Relaxed structures: Zr2TaNb5N5

In Zr2TaNb5N5, one Nb atom in 10 (site 4 of 5) was replaced by Sn or Sb. All runs used one cell of 26 atoms, in which the atoms and the lattice relaxed.

Zr2TaNb5N5 (Pmm2), relaxed in r2SCAN:
{"group": "Pmm2", "cell": {"a": 4.415, "b": 4.435, "c": 8.74}, "sites": [["N", "1a", 0, 0, 0.9968], ["N", "1b", 0, 0.5, 0.2483], ["N", "1b", 0, 0.5, 0.7538], ["N", "1c", 0.5, 0, 0.2452], ["N", "1c", 0.5, 0, 0.7572], ["Nb", "1a", 0, 0, 0.738], ["Nb", "1b", 0, 0.5, 0.0022], ["Nb", "1b", 0, 0.5, 0.5004], ["Nb", "1c", 0.5, 0, 0.5006], ["Nb", "1d", 0.5, 0.5, 0.254], ["Ta", "1c", 0.5, 0, 0.0016], ["Zr", "1a", 0, 0, 0.254], ["Zr", "1d", 0.5, 0.5, 0.748]]}

Zr2TaNb5N5 (Pmm2), relaxed in PBEsol:
{"group": "Pmm2", "cell": {"a": 4.387, "b": 4.4, "c": 8.679}, "sites": [["N", "1a", 0, 0, 0.9981], ["N", "1b", 0, 0.5, 0.2494], ["N", "1b", 0, 0.5, 0.7503], ["N", "1c", 0.5, 0, 0.2473], ["N", "1c", 0.5, 0, 0.7528], ["Nb", "1a", 0, 0, 0.7479], ["Nb", "1b", 0, 0.5, 0.0008], ["Nb", "1b", 0, 0.5, 0.5005], ["Nb", "1c", 0.5, 0, 0.5006], ["Nb", "1d", 0.5, 0.5, 0.2517], ["Ta", "1c", 0.5, 0, 0.0006], ["Zr", "1a", 0, 0, 0.2513], ["Zr", "1d", 0.5, 0.5, 0.7487]]}

Sn substituting for Nb (site 4 of 5) in Zr2TaNb5N5 (Pmm2), 1 in 10, relaxed in r2SCAN:
26
Lattice="-4.3951 4.4913 0 -4.3951 -4.4913 0 4.3951 0 8.8078" pbc="T T T"
Ta -6.593 0 0.028
Ta -2.198 0 0.028
Nb -4.395 2.246 0.02
N -6.593 0 2.159
N -2.198 0 2.159
N -4.395 2.246 2.152
N -4.395 -2.246 2.299
Nb -2.225 -2.246 2.261
Zr -4.395 0.004 2.31
Zr 0 -0.004 2.31
Nb -2.17 2.246 2.261
Nb -2.198 0 4.409
Nb 2.198 0 4.409
Nb -4.395 2.246 4.355
Nb 0 2.246 4.456
Nb -4.395 -0.037 6.339
Nb 0 0.037 6.339
N 0 -2.246 6.496
Zr -2.174 -2.246 6.64
Zr -2.221 2.246 6.64
N -2.198 0 6.675
N 2.198 0 6.675
N 0 2.246 6.686
Sn 0 -2.246 8.802
N 0 0.112 8.796
N 0 4.379 8.796

Sn substituting for Nb (site 4 of 5) in Zr2TaNb5N5 (Pmm2), 1 in 10, relaxed in PBEsol:
26
Lattice="-4.3598 4.4616 0 -4.3598 -4.4616 0 4.3598 0 8.7526" pbc="T T T"
Sn -4.36 -2.231 0.012
Ta -6.54 0 0.016
Ta -2.18 0 0.016
Nb -4.36 2.231 0.015
Nb -2.201 -2.231 2.192
N -6.54 0 2.177
Zr -4.36 0.01 2.232
N -2.18 0 2.177
Zr 0 -0.01 2.232
N -4.36 2.231 2.155
Nb -2.159 2.231 2.192
N -4.36 -2.231 2.33
Nb -4.36 2.231 4.322
Nb -2.18 0 4.387
Nb 2.18 0 4.387
Nb 0 2.231 4.438
N 0 -2.231 6.448
Nb -4.36 -0.031 6.436
Nb 0 0.031 6.436
Zr -2.153 -2.231 6.598
N -2.18 0 6.594
N 2.18 0 6.594
Zr -2.207 2.231 6.598
N 0 2.231 6.615
N 0 0.112 8.717
N 0 4.35 8.717

Sb substituting for Nb (site 4 of 5) in Zr2TaNb5N5 (Pmm2), 1 in 10, relaxed in r2SCAN:
26
Lattice="-4.3894 4.5762 -0.0365 -4.3894 -4.5762 -0.0365 4.4626 0 8.7902" pbc="T T T"
N -4.286 0.199 -0.008
Nb -4.301 2.292 -0.019
N -4.286 4.385 -0.008
N -6.553 0.047 2.073
N -2.164 -0.04 2.109
N -4.409 2.292 2.101
Zr -4.36 -0.016 2.243
N -4.296 -2.284 2.288
Zr 0.029 0.023 2.279
Nb -2.162 2.292 2.267
Nb -2.19 -2.284 2.602
Nb -4.127 2.292 4.285
Nb -2.189 0.101 4.402
Nb -2.189 4.483 4.402
Nb -0.219 2.292 4.475
Zr -2.177 -2.284 6.295
N 0.009 -2.284 6.363
Nb -4.368 -0.047 6.369
Nb 0.021 0.055 6.406
N -2.185 0.004 6.589
N 2.205 0.004 6.625
N -0.01 2.292 6.629
Zr -2.257 2.292 6.828
Sb -0.324 -2.284 8.675
Ta -2.064 -0.108 8.717
Ta 2.326 0.116 8.754

Sb substituting for Nb (site 4 of 5) in Zr2TaNb5N5 (Pmm2), 1 in 10, relaxed in PBEsol:
26
Lattice="-4.3656 4.5214 -0.0306 -4.3656 -4.5214 -0.0306 4.4271 0 8.7246" pbc="T T T"
N -4.288 0.17 0.004
Nb -4.297 2.265 -0.024
N -4.288 4.359 0.004
N -6.516 0.03 2.106
N -2.15 -0.023 2.136
N -4.357 2.265 2.112
Zr -4.336 -0.002 2.208
Zr 0.029 0.01 2.238
Nb -2.147 2.265 2.2
N -4.278 -2.257 2.281
Nb -2.164 -2.257 2.445
Nb -4.104 2.265 4.256
Nb -2.179 0.116 4.367
Nb -0.212 2.265 4.436
Nb -2.179 4.413 4.367
Zr -2.181 -2.257 6.273
N -0.013 -2.257 6.315
Nb -4.365 -0.04 6.451
N -2.186 0.002 6.512
Nb 0 0.047 6.482
N 2.179 0.006 6.543
N -0.026 2.265 6.553
Zr -2.258 2.265 6.769
Sb -0.259 -2.257 8.633
Ta -2.078 -0.097 8.67
Ta 2.287 0.105 8.7
